NaLiAgP (F-43m)

This crystal was derived from NaLiAgSb (F-43m) by replacing Sb by P.

How was it computed?
We optimised the atoms and lattice with plane-wave PBEsol in VASP, keeping the symmetry. We then ran the hybrid HSE06 (VASP) on the result. For comparison we relaxed it with the machine-learned potential PET-MAD-S 1.6 and r2SCAN (VASP).

Computing times, on virtual CPUs of a shared Intel Xeon server
Method | k-points | One run
PBEsol (VASP) | 10×10×10 | 26 s on 1 CPU
r2SCAN (VASP) | 10×10×10 | 74 s on 1 CPU
TASK (VASP) | 10×10×10 | 6.6 min on 1 CPU
HSE06 (VASP) | 10×10×10 | 5.7 min on 12 CPUs
PET-MAD-S 1.6 | n/a | under 1 s on 1 CPU
One run is the wall time to compute the 4-atom cell from scratch, at fixed geometry with those k-points, plus any analysis of its bands, orbitals and charges, which differs between methods. HSE06 (VASP) takes its exact exchange from every second k-point along each axis.

A machine-learned potential finds that this structure, once disturbed, distorts and gains at least 84 meV per atom. The formation energy's elemental references include orthorhombic P.

Where are the atoms?
The crystal is cubic (F-43m). Its primitive cell in extended XYZ format, in Å:
4
Lattice="0 3.1702 3.1702 3.1702 0 3.1702 3.1702 3.1702 0" pbc="T T T"
Li 4.755 4.755 4.755
Na 0 0 0
Ag 1.585 1.585 1.585
P 3.17 3.17 3.17

What does the calculation predict?
Property | Method and value
Band gap (eV) | PBEsol gives 0.00, HSE06 gives 0.74, r2SCAN gives 0.40
Formation energy (eV/atom) | PBEsol gives −0.290, PET-MAD-S 1.6 gives −0.373, r2SCAN gives −0.371
Volume per atom (Å³) | PBEsol gives 15.93, PET-MAD-S 1.6 gives 16.43, r2SCAN gives 16.19
Bulk modulus (GPa) | PBEsol gives 57, PET-MAD-S 1.6 gives 55
Harmonic-mean electron mass (m_e) | r2SCAN gives 0.055
Harmonic-mean hole mass (m_e) | r2SCAN gives 0.13
Shear modulus (GPa) | PBEsol gives 21, PET-MAD-S 1.6 gives 20

It has no band gap in PBEsol. TASK in the program VASP disagrees on the band gap, giving 1.38 eV.

What is known of its stability?
At 0 K, PBEsol finds no imaginary vibration at the zone centre.